Orthorhombic HfZr2MoB8 from first principles

The starting structure is that of ZrTaB4 (P6/mmm), with Ta replaced by equal parts of Hf and Mo in one ordered arrangement.

Structure relaxed by PBEsol in the program VASP. Relaxed separately: the machine-learned potential SevenNet-0.

Computing times, on virtual CPUs of a shared server
Method | k-points | One run
PBEsol (VASP) | 10×6×5 | not given
r2SCAN (GPAW) | 10×6×5 | 3.9 min on 8 CPUs
SevenNet-0 | n/a | under 1 s on 1 CPU
One run is the wall time to compute the 12-atom cell from scratch, at fixed geometry with those k-points, plus any analysis of its bands, orbitals and charges, which differs between methods.

The density of states is a broadened average over interpolated bands, and can be 20% or more from the value at the Fermi level itself. The k-mesh alone can make changes of about 3% in the density of states, so its trend here is hardly resolved.

The crystal is orthorhombic (Pmmm). Its primitive cell in fractional coordinates:
a, b, c = 3.125, 5.398, 6.821 Å; α, β, γ = 90°, 90°, 90°
B 0 0.3316 0.7577
B 0 0.3316 0.2423
B 0.5 0.1652 0.7573
B 0.5 0.1652 0.2427
B 0.5 0.8348 0.7573
B 0.5 0.8348 0.2427
B 0 0.6684 0.7577
B 0 0.6684 0.2423
Zr 0 0 0.5
Zr 0.5 0.5 0.5
Mo 0 0 0
Hf 0.5 0.5 0

At 0 K, PBEsol finds no imaginary vibration at the zone centre.

Property | Method and value
Formation energy (eV/atom) | PBEsol gives −0.903, SevenNet-0 gives −0.854
Bulk modulus (GPa) | PBEsol gives 270, SevenNet-0 gives 260
Density of states within 0.4 eV of E_F (states/eV per atom) | PBEsol gives 0.25
Shear modulus (GPa) | PBEsol gives 229, SevenNet-0 gives 105